Relaxed structures: Sr2ZnGeN

Films of Sr2ZnGeN with (010) faces were cut to different thicknesses. Each has the bulk's composition, and bare surfaces. Indices refer to the conventional cell of the ordered crystal (P21/m). The in-plane lattice was held at the bulk's, and all atoms relaxed.

Sr2ZnGeN (P21/m), relaxed in r2SCAN+D3(BJ)-ATM:
{"group": "P2_1/m", "cell": {"a": 7.134, "b": 3.788, "c": 8.979, "beta": 109.07}, "sites": [["Ge", "2e", 0.3055, 0.25, 0.6974], ["N", "2e", 0.1756, 0.25, 0.1698], ["Sr", "2e", 0.184, 0.75, 0.373], ["Sr", "2e", 0.1978, 0.75, 0.9687], ["Zn", "2e", 0.457, 0.25, 0.2463]]}

The (010) surface of Sr2ZnGeN (P21/m), 3.8 Å film, relaxed in r2SCAN:
10
Lattice="9.03 0.0034 0 -2.3493 6.7726 0 0 0 14.8834" pbc="T T F"
Sr 3.736 4.927 5.998
Ge 4.963 1.158 6.521
Sr -0.961 6.331 6.58
N 5.918 5.159 7.025
Zn 5.914 3.319 7.338
Zn 0.767 3.457 7.546
N 0.763 1.617 7.858
Sr 7.642 0.445 8.303
Ge 1.718 5.618 8.362
Sr 2.944 1.849 8.886

The (010) surface of Sr2ZnGeN (P21/m), 3.8 Å film, relaxed in PBEsol:
10
Lattice="8.9445 0 0 -2.3297 6.7256 0 0 0 14.8834" pbc="T T F"
Sr 3.702 4.878 6.018
Ge 4.918 1.135 6.539
Sr -0.958 6.282 6.574
N 5.855 5.134 7.044
Zn 5.874 3.293 7.362
Zn 0.741 3.433 7.522
N 0.76 1.592 7.839
Sr 7.573 0.443 8.31
Ge 1.696 5.59 8.345
Sr 2.913 1.848 8.866

The (010) surface of Sr2ZnGeN (P21/m), 3.8 Å film, relaxed in r2SCAN+D3(BJ)-ATM:
10
Lattice="8.9793 0.0049 0 -2.335 6.7408 0 0 0 14.8834" pbc="T T F"
Sr 3.719 4.885 5.985
Ge 4.921 1.14 6.521
Sr -0.944 6.326 6.57
N 5.899 5.128 7.012
Zn 5.901 3.29 7.327
Zn 0.744 3.456 7.556
N 0.745 1.617 7.872
Sr 7.588 0.42 8.314
Ge 1.723 5.605 8.363
Sr 2.926 1.861 8.898

The (010) surface of Sr2ZnGeN (P21/m), 5.6 Å film, relaxed in r2SCAN:
15
Lattice="9.03 0.0034 0 -2.3493 6.7726 0 0 0 16.7621" pbc="T T F"
Sr -1.536 5.523 6.506
Sr 3.672 5.59 6.634
N 1.116 1.087 6.659
Ge 5.565 2.117 6.746
Zn 1.193 2.901 6.738
Sr 2.998 1.121 8.381
Sr 8.234 1.366 8.382
Zn 5.567 3.808 8.381
Ge 1.098 4.729 8.381
N 5.481 5.713 8.381
Ge 5.565 2.117 10.016
Zn 1.193 2.901 10.025
N 1.117 1.087 10.104
Sr 3.672 5.59 10.128
Sr -1.536 5.523 10.256

The (010) surface of Sr2ZnGeN (P21/m), 5.6 Å film, relaxed in PBEsol:
15
Lattice="8.9445 0 0 -2.3297 6.7256 0 0 0 16.7621" pbc="T T F"
Sr -1.529 5.482 6.526
N 1.105 1.072 6.675
Zn 1.191 2.887 6.743
Sr 3.634 5.554 6.65
Ge 5.506 2.078 6.763
Sr 2.963 1.113 8.381
Sr 8.159 1.362 8.381
Zn 5.508 3.78 8.382
Ge 1.087 4.712 8.381
N 5.433 5.683 8.382
Ge 5.506 2.078 9.999
Zn 1.191 2.887 10.019
N 1.106 1.072 10.088
Sr 3.634 5.554 10.113
Sr -1.529 5.482 10.237

The (010) surface of Sr2ZnGeN (P21/m), 5.6 Å film, relaxed in r2SCAN+D3(BJ)-ATM:
15
Lattice="8.9793 0.0049 0 -2.335 6.7408 0 0 0 16.7621" pbc="T T F"
Sr -1.525 5.485 6.506
Sr 3.65 5.562 6.629
N 1.112 1.08 6.657
Ge 5.534 2.119 6.723
Zn 1.19 2.893 6.733
Sr 2.988 1.12 8.381
Sr 8.184 1.365 8.381
Zn 5.531 3.783 8.381
Ge 1.092 4.71 8.381
N 5.448 5.687 8.381
Ge 5.534 2.119 10.04
Zn 1.19 2.893 10.03
N 1.112 1.08 10.106
Sr 3.65 5.562 10.133
Sr -1.525 5.485 10.256

The (010) surface of Sr2ZnGeN (P21/m), 7.5 Å film, relaxed in r2SCAN:
20
Lattice="9.03 0.0034 0 -2.3493 6.7726 0 0 0 18.6415" pbc="T T F"
Sr -1.549 5.446 6.485
Sr 3.655 5.45 6.604
Ge 5.58 2.04 6.681
Zn 1.167 2.83 6.685
N 1.111 1.002 6.755
N 5.494 5.594 8.237
Ge 1.08 4.677 8.29
Sr 2.989 1.146 8.368
Sr 8.246 1.296 8.372
Zn 5.531 3.695 8.373
Zn 1.15 3.081 10.268
Sr -1.565 5.48 10.269
Sr 3.692 5.63 10.274
N 1.187 1.182 10.405
Ge 5.601 2.099 10.352
N 5.57 5.774 11.887
Sr 3.025 1.326 12.038
Zn 5.514 3.946 11.956
Ge 1.101 4.736 11.961
Sr 8.23 1.33 12.156

The (010) surface of Sr2ZnGeN (P21/m), 7.5 Å film, relaxed in PBEsol:
20
Lattice="8.9445 0 0 -2.3297 6.7256 0 0 0 18.6415" pbc="T T F"
Sr -1.537 5.389 6.507
Sr 3.621 5.402 6.61
Ge 5.516 2.012 6.688
Zn 1.184 2.789 6.671
N 1.11 0.961 6.791
N 5.436 5.557 8.239
Ge 1.074 4.631 8.288
Sr 2.961 1.128 8.4
Sr 8.175 1.287 8.381
Zn 5.463 3.66 8.394
Zn 1.151 3.066 10.247
Sr 3.654 5.598 10.241
Sr -1.56 5.438 10.26
N 1.179 1.169 10.403
Ge 5.541 2.094 10.353
N 5.505 5.764 11.85
Sr 2.994 1.323 12.032
Zn 5.431 3.936 11.971
Ge 1.099 4.713 11.954
Sr 8.152 1.337 12.134

The (010) surface of Sr2ZnGeN (P21/m), 7.5 Å film, relaxed in r2SCAN+D3(BJ)-ATM:
20
Lattice="8.9793 0.0049 0 -2.335 6.7408 0 0 0 18.6415" pbc="T T F"
Sr -1.536 5.407 6.48
Ge 5.551 2.049 6.638
Sr 3.638 5.426 6.591
Zn 1.162 2.814 6.659
N 1.106 0.99 6.756
N 5.46 5.565 8.247
Ge 1.081 4.646 8.279
Sr 2.978 1.15 8.373
Sr 8.2 1.296 8.379
Zn 5.493 3.666 8.374
Zn 1.151 3.08 10.268
Sr -1.555 5.45 10.262
Sr 3.666 5.596 10.269
N 1.184 1.18 10.395
Ge 5.563 2.099 10.363
N 5.538 5.756 11.885
Zn 5.482 3.932 11.982
Ge 1.093 4.697 12.004
Sr 3.006 1.32 12.05
Sr 8.18 1.339 12.161

The (010) surface of Sr2ZnGeN (P21/m), 9.4 Å film, relaxed in r2SCAN:
25
Lattice="9.03 0.0034 0 -2.3493 6.7726 0 0 0 20.5201" pbc="T T F"
Sr -1.513 5.506 6.435
Ge 5.577 2.168 6.517
Zn 1.157 2.891 6.552
Sr 3.68 5.534 6.586
N 1.098 1.067 6.677
Ge 1.095 4.666 8.205
Zn 5.554 3.72 8.338
N 5.514 5.634 8.293
Sr 2.955 1.225 8.354
Sr 8.269 1.358 8.356
N 1.146 1.226 10.26
Ge 5.585 2.122 10.26
Zn 1.16 3.158 10.26
Sr -1.595 5.482 10.26
Sr 3.73 5.525 10.26
Sr 2.955 1.225 12.167
Sr 8.269 1.358 12.164
Zn 5.554 3.72 12.183
N 5.514 5.634 12.228
Ge 1.095 4.666 12.315
N 1.098 1.067 13.843
Sr 3.68 5.534 13.935
Ge 5.577 2.168 14.004
Zn 1.157 2.891 13.969
Sr -1.513 5.506 14.086

The (010) surface of Sr2ZnGeN (P21/m), 9.4 Å film, relaxed in PBEsol:
25
Lattice="8.9445 0 0 -2.3297 6.7256 0 0 0 20.5201" pbc="T T F"
Sr -1.507 5.46 6.48
Ge 5.512 2.126 6.58
Zn 1.159 2.872 6.578
Sr 3.644 5.491 6.624
N 1.088 1.047 6.716
Ge 1.083 4.646 8.231
N 5.462 5.607 8.31
Sr 2.929 1.216 8.377
Sr 8.191 1.355 8.374
Zn 5.495 3.698 8.378
N 1.137 1.213 10.26
Ge 5.529 2.077 10.26
Zn 1.155 3.139 10.26
Sr -1.579 5.453 10.26
Sr 3.687 5.503 10.26
Sr 2.929 1.216 12.143
Sr 8.191 1.355 12.147
Zn 5.495 3.698 12.143
N 5.462 5.607 12.211
Ge 1.083 4.646 12.289
N 1.088 1.047 13.805
Ge 5.511 2.126 13.941
Zn 1.159 2.872 13.942
Sr 3.644 5.491 13.897
Sr -1.507 5.46 14.041

The (010) surface of Sr2ZnGeN (P21/m), 9.4 Å film, relaxed in r2SCAN+D3(BJ)-ATM:
25
Lattice="8.9793 0.0049 0 -2.335 6.7408 0 0 0 20.5201" pbc="T T F"
Sr -1.505 5.469 6.439
Ge 5.544 2.169 6.504
Zn 1.155 2.882 6.556
Sr 3.659 5.511 6.585
N 1.093 1.06 6.68
Ge 1.09 4.647 8.213
Zn 5.518 3.698 8.346
N 5.483 5.609 8.299
Sr 2.948 1.218 8.36
Sr 8.219 1.358 8.363
N 1.142 1.217 10.26
Ge 5.553 2.109 10.26
Zn 1.158 3.146 10.26
Sr -1.582 5.451 10.26
Sr 3.702 5.503 10.26
Sr 2.948 1.218 12.161
Sr 8.219 1.358 12.158
Zn 5.518 3.698 12.174
N 5.483 5.609 12.222
Ge 1.09 4.647 12.307
N 1.093 1.06 13.841
Sr 3.659 5.511 13.936
Ge 5.544 2.169 14.017
Zn 1.155 2.882 13.964
Sr -1.505 5.469 14.082
